Relaxed structures: WSTe

Sheets with different numbers of (100) layers were taken from layered WSTe, stacked as in the bulk. Indices refer to the conventional cell of the ordered crystal (Pmma). Each sheet stands free in vacuum, and its atoms and in-plane lattice relaxed.

WSTe (Pmma), relaxed in HSE06+D3 (VASP):
{"group": "Pmma", "cell": {"a": 13.623, "b": 3.32, "c": 5.694}, "sites": [["S", "4i", 0.1383, 0, 0.2877], ["Te", "4j", 0.1141, 0.5, 0.7909], ["W", "2e", 0.25, 0, 0.6095], ["W", "2f", 0.25, 0.5, 0.1365]]}

WSTe (Pmma), relaxed in rVV10 (our DFT code):
{"group": "Pmma", "cell": {"a": 13.62, "b": 3.408, "c": 5.844}, "sites": [["S", "4i", 0.1363, 0, 0.2836], ["Te", "4j", 0.1116, 0.5, 0.7871], ["W", "2e", 0.25, 0, 0.6041], ["W", "2f", 0.25, 0.5, 0.1341]]}

WSTe (Pmma), relaxed in r2SCAN+D3(BJ) (our DFT code):
{"group": "Pmma", "cell": {"a": 13.544, "b": 3.352, "c": 5.758}, "sites": [["S", "4i", 0.1373, 0, 0.2859], ["Te", "4j", 0.1134, 0.5, 0.7894], ["W", "2e", 0.25, 0, 0.6064], ["W", "2f", 0.25, 0.5, 0.136]]}

A sheet of WSTe (Pmma), 1 layer, relaxed in HSE06+D3 (VASP):
6
Lattice="3.3216 0 0 0 5.7026 0 0 0 16.7708" pbc="T T F"
Te 1.661 1.213 6.536
S 0 4.086 6.86
W 0 2.255 8.385
W 1.661 4.944 8.385
S 0 4.086 9.911
Te 1.661 1.213 10.235

A sheet of WSTe (Pmma), 1 layer, relaxed in rVV10 (our DFT code):
6
Lattice="3.4034 0 0 0 5.8447 0 0 0 16.7708" pbc="T T F"
Te 1.702 1.241 6.506
S 0 4.189 6.833
W 0 2.321 8.385
W 1.702 5.058 8.385
S 0 4.189 9.938
Te 1.702 1.241 10.265

A sheet of WSTe (Pmma), 1 layer, relaxed in r2SCAN+D3(BJ) (our DFT code):
6
Lattice="3.3542 0 0 0 5.7694 0 0 0 16.7708" pbc="T T F"
Te 1.677 1.225 6.54
S 0 4.135 6.856
W 0 2.29 8.385
W 1.677 4.994 8.385
S 0 4.135 9.915
Te 1.677 1.225 10.231

A sheet of WSTe (Pmma), 2 layers, relaxed in HSE06+D3 (VASP):
12
Lattice="3.321 0 0 0 5.698 0 0 0 23.5803" pbc="T T F"
Te 1.66 1.213 6.51
S 0 4.084 6.835
W 0 2.251 8.36
W 1.66 4.943 8.36
S 0 4.083 9.883
Te 1.66 1.215 10.212
Te 1.66 4.483 13.368
S 0 1.615 13.697
W 1.66 0.755 15.22
W 0 3.447 15.22
S 0 1.614 16.745
Te 1.66 4.485 17.071

A sheet of WSTe (Pmma), 2 layers, relaxed in rVV10 (our DFT code):
12
Lattice="3.4057 0 0 0 5.8432 0 0 0 23.5803" pbc="T T F"
Te 1.703 1.267 6.499
S 0 4.214 6.828
W 0 2.343 8.38
W 1.703 5.085 8.379
S 0 4.213 9.929
Te 1.703 1.27 10.266
Te 1.703 4.573 13.315
S 0 1.63 13.652
W 1.703 0.759 15.201
W 0 3.5 15.2
S 0 1.629 16.752
Te 1.703 4.576 17.081

A sheet of WSTe (Pmma), 2 layers, relaxed in r2SCAN+D3(BJ) (our DFT code):
12
Lattice="3.3536 0 0 0 5.7636 0 0 0 23.5803" pbc="T T F"
Te 1.677 1.232 6.549
S 0 4.138 6.868
W 0 2.292 8.396
W 1.677 4.999 8.396
S 0 4.137 9.922
Te 1.677 1.235 10.246
Te 1.677 4.529 13.334
S 0 1.627 13.658
W 1.677 0.764 15.184
W 0 3.471 15.184
S 0 1.625 16.712
Te 1.677 4.532 17.031

A sheet of WSTe (Pmma), 3 layers, relaxed in HSE06+D3 (VASP):
18
Lattice="3.3205 0 0 0 5.6971 0 0 0 30.3898" pbc="T T F"
Te 1.66 1.188 6.506
S 0 4.059 6.832
W 0 2.227 8.356
W 1.66 4.917 8.357
S 0 4.057 9.88
Te 1.66 1.192 10.208
Te 1.66 4.529 13.343
S 0 1.663 13.672
W 1.66 0.802 15.195
W 0 3.495 15.195
S 0 1.663 16.717
Te 1.66 4.529 17.046
Te 1.66 1.192 20.182
S 0 4.057 20.509
W 0 2.227 22.034
W 1.66 4.917 22.033
S 0 4.059 23.558
Te 1.66 1.188 23.884

A sheet of WSTe (Pmma), 3 layers, relaxed in rVV10 (our DFT code):
18
Lattice="3.4064 0 0 0 5.8432 0 0 0 30.3898" pbc="T T F"
Te 1.703 1.244 6.494
S 0 4.192 6.823
W 0 2.32 8.374
W 1.703 5.062 8.374
S 0 4.191 9.924
Te 1.703 1.249 10.26
Te 1.703 4.591 13.309
S 0 1.649 13.646
W 1.703 0.775 15.195
W 0 3.522 15.195
S 0 1.649 16.743
Te 1.703 4.591 17.081
Te 1.703 1.249 20.13
S 0 4.191 20.466
W 0 2.32 22.016
W 1.703 5.062 22.015
S 0 4.192 23.566
Te 1.703 1.244 23.895

A sheet of WSTe (Pmma), 3 layers, relaxed in r2SCAN+D3(BJ) (our DFT code):
18
Lattice="3.3526 0 0 0 5.7613 0 0 0 30.3898" pbc="T T F"
Te 1.676 1.212 6.563
S 0 4.118 6.882
W 0 2.272 8.41
W 1.676 4.979 8.411
S 0 4.116 9.937
Te 1.676 1.216 10.26
Te 1.676 4.557 13.345
S 0 1.656 13.669
W 1.676 0.793 15.195
W 0 3.502 15.195
S 0 1.656 16.721
Te 1.676 4.557 17.044
Te 1.676 1.216 20.13
S 0 4.116 20.452
W 0 2.272 21.98
W 1.676 4.979 21.979
S 0 4.118 23.507
Te 1.676 1.212 23.827
